Relaxed structures: La3TiSb5

A uniaxial stress strained La3TiSb5 along [11-20]. Positive strain is tensile. The atoms and the rest of the lattice relaxed, so that the only stress is the imposed one.

La3TiSb5 (P63/mcm), relaxed in r2SCAN (VASP):
{"group": "P6_3/mcm", "cell": {"a": 9.642, "c": 6.281}, "sites": [["La", "6g", 0, 0.3806, 0.25], ["Sb", "4d", "1/3", "2/3", 0], ["Sb", "6g", 0, 0.2475, 0.75], ["Ti", "2b", 0, 0, 0]]}

La3TiSb5 (P63/mcm), -1% uniaxial strain along [11-20], relaxed in r2SCAN (VASP):
{"group": "Cmcm", "cell": {"a": 16.73, "b": 9.553, "c": 6.305}, "sites": [["La", "4c", 0, 0.3826, 0.25], ["La", "8g", 0.1902, 0.1906, 0.75], ["Sb", "4c", 0, 0.2485, 0.75], ["Sb", "8e", 0.1669, 0.5, 0], ["Sb", "8g", 0.1233, 0.1245, 0.25], ["Ti", "4a", 0, 0, 0]]}

La3TiSb5 (P63/mcm), -1% uniaxial strain along [11-20], relaxed in PBEsol (VASP):
{"group": "Cmcm", "cell": {"a": 16.362, "b": 9.333, "c": 6.25}, "sites": [["La", "4c", 0, 0.3851, 0.25], ["La", "8g", 0.1917, 0.1919, 0.75], ["Sb", "4c", 0, 0.2519, 0.75], ["Sb", "8e", 0.1667, 0.5, 0], ["Sb", "8g", 0.1253, 0.1265, 0.25], ["Ti", "4a", 0, 0, 0]]}

La3TiSb5 (P63/mcm), -2% uniaxial strain along [11-20], relaxed in r2SCAN (VASP):
{"group": "Cmcm", "cell": {"a": 16.749, "b": 9.457, "c": 6.34}, "sites": [["La", "4c", 0, 0.3846, 0.25], ["La", "8g", 0.1903, 0.191, 0.75], ["Sb", "4c", 0, 0.2493, 0.75], ["Sb", "8e", 0.167, 0.5, 0], ["Sb", "8g", 0.123, 0.1253, 0.25], ["Ti", "4a", 0, 0, 0]]}

La3TiSb5 (P63/mcm), -2% uniaxial strain along [11-20], relaxed in PBEsol (VASP):
{"group": "Cmcm", "cell": {"a": 16.398, "b": 9.239, "c": 6.272}, "sites": [["La", "4c", 0, 0.3864, 0.25], ["La", "8g", 0.1917, 0.1919, 0.75], ["Sb", "4c", 0, 0.2524, 0.75], ["Sb", "8e", 0.1666, 0.5, 0], ["Sb", "8g", 0.125, 0.1274, 0.25], ["Ti", "4a", 0, 0, 0]]}

La3TiSb5 (P63/mcm), -3% uniaxial strain along [11-20], relaxed in r2SCAN (VASP):
{"group": "Cmcm", "cell": {"a": 16.761, "b": 9.36, "c": 6.376}, "sites": [["La", "4c", 0, 0.3863, 0.25], ["La", "8g", 0.1905, 0.1914, 0.75], ["Sb", "4c", 0, 0.2498, 0.75], ["Sb", "8e", 0.1671, 0.5, 0], ["Sb", "8g", 0.1227, 0.1261, 0.25], ["Ti", "4a", 0, 0, 0]]}

La3TiSb5 (P63/mcm), -3% uniaxial strain along [11-20], relaxed in PBEsol (VASP):
{"group": "Cmcm", "cell": {"a": 16.436, "b": 9.145, "c": 6.295}, "sites": [["La", "4c", 0, 0.3875, 0.25], ["La", "8g", 0.1917, 0.1918, 0.75], ["Sb", "4c", 0, 0.2526, 0.75], ["Sb", "8e", 0.1665, 0.5, 0], ["Sb", "8g", 0.1248, 0.1283, 0.25], ["Ti", "4a", 0, 0, 0]]}

La3TiSb5 (P63/mcm), -3% uniaxial strain along [11-20], other dimensions held, relaxed in r2SCAN (VASP):
{"group": "Cmcm", "cell": {"a": 16.714, "b": 9.36, "c": 6.273}, "sites": [["La", "4c", 0, 0.3856, 0.25], ["La", "8g", 0.1904, 0.1911, 0.75], ["Sb", "4c", 0, 0.2507, 0.75], ["Sb", "8e", 0.167, 0.5, 0], ["Sb", "8g", 0.1233, 0.1264, 0.25], ["Ti", "4a", 0, 0, 0]]}

La3TiSb5 (P63/mcm), -3% uniaxial strain along [11-20], other dimensions held, relaxed in PBEsol (VASP):
{"group": "Cmcm", "cell": {"a": 16.329, "b": 9.145, "c": 6.226}, "sites": [["La", "4c", 0, 0.387, 0.25], ["La", "8g", 0.1919, 0.1919, 0.75], ["Sb", "4c", 0, 0.2532, 0.75], ["Sb", "8e", 0.1665, 0.5, 0], ["Sb", "8g", 0.1254, 0.1282, 0.25], ["Ti", "4a", 0, 0, 0]]}
